Relaxed structures: CrPt9Ga2

In CrPt9Ga2, one Ga atom in 8 was replaced by Si, Ge or Cd. All runs used one cell of 48 atoms, in which the atoms and the lattice relaxed.

CrPt9Ga2 (P4/mmm), spin-polarized, relaxed in r2SCAN:
{"group": "P4/mmm", "cell": {"a": 3.911, "c": 11.682}, "sites": [["Cr", "1a", 0, 0, 0], ["Ga", "2g", 0, 0, 0.3344], ["Pt", "1c", 0.5, 0.5, 0], ["Pt", "2e", 0, 0.5, 0.5], ["Pt", "2h", 0.5, 0.5, 0.3328], ["Pt", "4i", 0, 0.5, 0.1655]]}

CrPt9Ga2 (P4/mmm), spin-polarized, relaxed in PBEsol:
{"group": "P4/mmm", "cell": {"a": 3.884, "c": 11.624}, "sites": [["Cr", "1a", 0, 0, 0], ["Ga", "2g", 0, 0, 0.3345], ["Pt", "1c", 0.5, 0.5, 0], ["Pt", "2e", 0, 0.5, 0.5], ["Pt", "2h", 0.5, 0.5, 0.3314], ["Pt", "4i", 0, 0.5, 0.1628]]}

Si substituting for Ga in CrPt9Ga2 (P4/mmm), 1 in 8, spin-polarized, relaxed in r2SCAN:
{"group": "I4mm", "cell": {"a": 7.803, "c": 23.522}, "sites": [["Cr", "2a", 0, 0, 0.5009], ["Cr", "2a", 0, 0, 0.9992], ["Cr", "4b", 0, 0.5, 0.4998], ["Ga", "2a", 0, 0, 0.336], ["Ga", "2a", 0, 0, 0.6654], ["Ga", "2a", 0, 0, 0.8274], ["Ga", "4b", 0, 0.5, 0.1653], ["Ga", "4b", 0, 0.5, 0.3353], ["Pt", "8c", 0.2231, 0.2231, 0.1658], ["Pt", "8c", 0.2343, 0.2343, 0.8331], ["Pt", "8c", 0.2414, 0.2414, 0.4996], ["Pt", "8d", 0, 0.2496, 0.9203], ["Pt", "8d", 0, 0.2502, 0.5877], ["Pt", "8d", 0, 0.2503, 0.4137], ["Pt", "8d", 0, 0.2506, 0.0771], ["Pt", "8d", 0, 0.251, 0.7419], ["Pt", "8d", 0, 0.2526, 0.2569], ["Si", "2a", 0, 0, 0.1856]]}

Si substituting for Ga in CrPt9Ga2 (P4/mmm), 1 in 8, spin-polarized, relaxed in PBEsol:
{"group": "I4mm", "cell": {"a": 7.753, "c": 23.338}, "sites": [["Cr", "2a", 0, 0, 0.5006], ["Cr", "2a", 0, 0, 0.9994], ["Cr", "4b", 0, 0.5, 0.4999], ["Ga", "2a", 0, 0, 0.3356], ["Ga", "2a", 0, 0, 0.6655], ["Ga", "2a", 0, 0, 0.8295], ["Ga", "4b", 0, 0.5, 0.1661], ["Ga", "4b", 0, 0.5, 0.3342], ["Pt", "8c", 0.2294, 0.2294, 0.1653], ["Pt", "8c", 0.2386, 0.2386, 0.8339], ["Pt", "8c", 0.2431, 0.2431, 0.4998], ["Pt", "8d", 0, 0.2494, 0.9208], ["Pt", "8d", 0, 0.2496, 0.0774], ["Pt", "8d", 0, 0.2505, 0.7441], ["Pt", "8d", 0, 0.2507, 0.5852], ["Pt", "8d", 0, 0.2507, 0.416], ["Pt", "8d", 0, 0.2511, 0.2549], ["Si", "2a", 0, 0, 0.1798]]}

Ge substituting for Ga in CrPt9Ga2 (P4/mmm), 1 in 8, spin-polarized, relaxed in r2SCAN:
{"group": "I4mm", "cell": {"a": 7.832, "c": 23.369}, "sites": [["Cr", "2a", 0, 0, 0.4998], ["Cr", "2a", 0, 0, 0.9997], ["Cr", "4b", 0, 0.5, 0.4998], ["Ga", "2a", 0, 0, 0.3317], ["Ga", "2a", 0, 0, 0.6695], ["Ga", "2a", 0, 0, 0.8343], ["Ga", "4b", 0, 0.5, 0.1667], ["Ga", "4b", 0, 0.5, 0.3336], ["Ge", "2a", 0, 0, 0.1659], ["Pt", "8c", 0.2347, 0.2347, 0.6665], ["Pt", "8c", 0.238, 0.238, 0.3334], ["Pt", "8c", 0.2435, 0.2435, 0], ["Pt", "8d", 0, 0.2498, 0.0865], ["Pt", "8d", 0, 0.2499, 0.9143], ["Pt", "8d", 0, 0.2501, 0.2448], ["Pt", "8d", 0, 0.2505, 0.42], ["Pt", "8d", 0, 0.2508, 0.5794], ["Pt", "8d", 0, 0.2515, 0.755]]}

Ge substituting for Ga in CrPt9Ga2 (P4/mmm), 1 in 8, spin-polarized, relaxed in PBEsol:
{"group": "I4mm", "cell": {"a": 7.773, "c": 23.26}, "sites": [["Cr", "2a", 0, 0, 0.4998], ["Cr", "2a", 0, 0, 0.9997], ["Cr", "4b", 0, 0.5, 0.4997], ["Ga", "2a", 0, 0, 0.3324], ["Ga", "2a", 0, 0, 0.6684], ["Ga", "2a", 0, 0, 0.8338], ["Ga", "4b", 0, 0.5, 0.1669], ["Ga", "4b", 0, 0.5, 0.3334], ["Ge", "2a", 0, 0, 0.1668], ["Pt", "8c", 0.2413, 0.2413, 0.6657], ["Pt", "8c", 0.2436, 0.2436, 0.3342], ["Pt", "8c", 0.2462, 0.2462, 0], ["Pt", "8d", 0, 0.2499, 0.42], ["Pt", "8d", 0, 0.25, 0.9169], ["Pt", "8d", 0, 0.2501, 0.0834], ["Pt", "8d", 0, 0.2502, 0.2473], ["Pt", "8d", 0, 0.2502, 0.5796], ["Pt", "8d", 0, 0.2506, 0.7527]]}

Cd substituting for Ga in CrPt9Ga2 (P4/mmm), 1 in 8, spin-polarized, relaxed in r2SCAN:
{"group": "I4mm", "cell": {"a": 7.839, "c": 23.418}, "sites": [["Cd", "2a", 0, 0, 0.1667], ["Cr", "2a", 0, 0, 0.0011], ["Cr", "2a", 0, 0, 0.4993], ["Cr", "4b", 0, 0.5, 0.4995], ["Ga", "2a", 0, 0, 0.3311], ["Ga", "2a", 0, 0, 0.6667], ["Ga", "2a", 0, 0, 0.8326], ["Ga", "4b", 0, 0.5, 0.1675], ["Ga", "4b", 0, 0.5, 0.3335], ["Pt", "8c", 0.2456, 0.2456, 0.8342], ["Pt", "8c", 0.2467, 0.2467, 0.6665], ["Pt", "8c", 0.248, 0.248, 0.4995], ["Pt", "8d", 0, 0.2481, 0.5824], ["Pt", "8d", 0, 0.2483, 0.4159], ["Pt", "8d", 0, 0.249, 0.7499], ["Pt", "8d", 0, 0.2508, 0.9186], ["Pt", "8d", 0, 0.254, 0.2523], ["Pt", "8d", 0, 0.2549, 0.081]]}

Cd substituting for Ga in CrPt9Ga2 (P4/mmm), 1 in 8, spin-polarized, relaxed in PBEsol:
{"group": "I4mm", "cell": {"a": 7.781, "c": 23.296}, "sites": [["Cd", "2a", 0, 0, 0.1661], ["Cr", "2a", 0, 0, 0.0009], ["Cr", "2a", 0, 0, 0.4996], ["Cr", "4b", 0, 0.5, 0.4997], ["Ga", "2a", 0, 0, 0.3309], ["Ga", "2a", 0, 0, 0.6674], ["Ga", "2a", 0, 0, 0.8332], ["Ga", "4b", 0, 0.5, 0.1676], ["Ga", "4b", 0, 0.5, 0.3331], ["Pt", "8c", 0.2445, 0.2445, 0.6658], ["Pt", "8c", 0.2496, 0.2496, 0.9995], ["Pt", "8c", 0.2499, 0.2499, 0.3348], ["Pt", "8d", 0, 0.2487, 0.7511], ["Pt", "8d", 0, 0.2489, 0.5802], ["Pt", "8d", 0, 0.2494, 0.4186], ["Pt", "8d", 0, 0.2503, 0.9186], ["Pt", "8d", 0, 0.254, 0.2511], ["Pt", "8d", 0, 0.2542, 0.0805]]}
